Relaxed structures: CoGe

In CoGe, every Co atom was replaced by Ni, Ir or Pt. Each began in the structure of CoGe, and the atoms and the lattice relaxed within its symmetry.

CoGe (P213), relaxed in HISS (our DFT code):
{"group": "P2_13", "cell": {"a": 4.522}, "sites": [["Co", "4a", 0.1178, 0.1178, 0.1178], ["Ge", "4a", 0.0882, 0.5882, 0.9118]]}

CoGe (P213), relaxed in HSE06 (our DFT code):
{"group": "P2_13", "cell": {"a": 4.558}, "sites": [["Co", "4a", 0.1169, 0.1169, 0.1169], ["Ge", "4a", 0.0885, 0.5885, 0.9115]]}

PtGe (P213), unstable to distortion according to a learned potential, relaxed in r2SCAN (our DFT code):
{"group": "P2_13", "cell": {"a": 5.09}, "sites": [["Ge", "4a", 0.0592, 0.5592, 0.9408], ["Pt", "4a", 0.0492, 0.0492, 0.0492]]}

PtGe (P213), unstable to distortion according to a learned potential, relaxed in LDA (VASP):
{"group": "P2_13", "cell": {"a": 5.021}, "sites": [["Ge", "4a", 0.0652, 0.5652, 0.9348], ["Pt", "4a", 0.0579, 0.0579, 0.0579]]}

IrGe (P213), held on the lattice of CoGe, relaxed in r2SCAN (our DFT code):
{"group": "P2_13", "cell": {"a": 4.58}, "sites": [["Ge", "4a", 0.0926, 0.5926, 0.9074], ["Ir", "4a", 0.0893, 0.0893, 0.0893]]}

IrGe (P213), held on the lattice of CoGe, relaxed in PBEsol (our DFT code):
{"group": "P2_13", "cell": {"a": 4.568}, "sites": [["Ge", "4a", 0.093, 0.593, 0.907], ["Ir", "4a", 0.0901, 0.0901, 0.0901]]}

IrGe (P213), held on the lattice of CoGe, relaxed in LDA (VASP):
{"group": "P2_13", "cell": {"a": 4.53}, "sites": [["Ge", "4a", 0.093, 0.593, 0.907], ["Ir", "4a", 0.09, 0.09, 0.09]]}

IrGe (P213), held on the lattice of CoGe, relaxed in HSE06 (our DFT code):
{"group": "P2_13", "cell": {"a": 4.558}, "sites": [["Ge", "4a", 0.0929, 0.5929, 0.9071], ["Ir", "4a", 0.0903, 0.0903, 0.0903]]}
